Relaxed structures: MnTe2

The crystal structure of MnTe2 was changed from Pa-3 to octahedral (1T) or trigonal prismatic (2H). The composition was held, and the atoms and the lattice relaxed within each structure's symmetry.

MnTe2 (Pa-3), spin-polarized, relaxed in rev-vdW-DF2 (VASP):
{"group": "Pa-3", "cell": {"a": 6.599}, "sites": [["Mn", "4a", 0, 0, 0], ["Te", "8c", 0.1364, 0.6364, 0.8636]]}
